Tetragonal Fe2ZnSi from first principles

Fe2ZnSi was built from Fe2GaSi (P4/mmm) by replacing Ga by Zn.

How was it computed?
We optimised the atoms and lattice with plane-wave PBEsol in VASP, keeping the symmetry. For comparison we relaxed it with MS-B86bl (VASP).

Computing times, on virtual CPUs of a shared Intel Xeon server
Method | k-points | One run
PBEsol (VASP) | 13×13×7 | not given
MS-B86bl (VASP) | 13×13×7 | not given
RPA@PBEsol (VASP) | n/a | not given
PBEsol+DMFT (w2dynamics) | 22×22×10 | 4.2 min on 8 CPUs
One run is the wall time to compute the 4-atom cell from scratch, at fixed geometry with those k-points, plus any analysis of its bands, orbitals and charges, which differs between methods. The RPA's time for a cell covers about twenty starts of its program, on the primitive cell and several k-meshes, which count as one run. DMFT's k-points and times are for primitive cells, which can have fewer atoms, and one run covers its bands and all the iterations of its loop.

The Fermi velocity is from interpolated bands, which at times puts it 10 to 20% too low. MS-B86bl is a meta-GGA “made simple”, meant for molecules on metals. The density of states is a broadened average over interpolated bands, and can be 20% or more from the value at the Fermi level itself. Bulk Fe2ZnSi was computed with parallel spins. At its relaxed geometry under PBEsol, the lower of two antiparallel starts ends within 15 meV per magnetic atom, so the true order is left open.

Where are the atoms?
{"space_group": "P4/mmm (No. 123)", "abc_angstrom": [2.764, 2.764, 5.741], "angles": [90, 90, 90], "sites": [["Si", "1d", 0.5, 0.5, 0.5], ["Fe", "2g", 0, 0, 0.2748], ["Zn", "1c", 0.5, 0.5, 0]]}

What does the calculation predict?
Property | PBEsol | MS-B86bl
Formation energy (eV/atom) | −0.266 | −0.104
Spin moment per atom (μB) | 0.34 | 0.32
Volume per atom (Å³) | 10.97 | 11.07
Bulk modulus (GPa) | 205 | n/a
Density of states at E_F (states/eV per atom) | 0.90 | 0.82
Shear modulus (GPa) | 105 | n/a
Debye temperature from elasticity (K) | 550 | n/a
Highest phonon at Γ (cm⁻¹) | 362 | n/a
Mean Fermi velocity (10⁵ m/s) | 2.8 | 2.9

It has no band gap in PBEsol, and the states at the Fermi level are mainly Fe d. The machine-learned potential MACE-MPA-0 has no result, as it relaxes the crystal to another structure. Dynamical mean-field theory (PBEsol+DMFT in w2dynamics; U = 6.6 eV and J = 0.82 eV on Fe d) describes the paramagnet at 600 K. Such results depend on U and J. The paramagnet is a Fermi liquid. It has a mass enhancement of 1.7 and no large unscreened d moment.

What is known of its stability?
At 0 K, PBEsol finds no imaginary vibration at the zone centre. The RPA's numerical error is about 5 meV per atom in a crystal with a clear gap and 15 in one without (40 in a magnetic metal), or at times three times that, so it doesn't resolve smaller differences. Its formation energies count from magnetic elements whose own energies can be 0.1 to 0.2 eV per atom off. In RPA@PBEsol (VASP), at the PBEsol geometry and so with some strain energy, this crystal's formation energy from the elements is −0.082 eV/atom.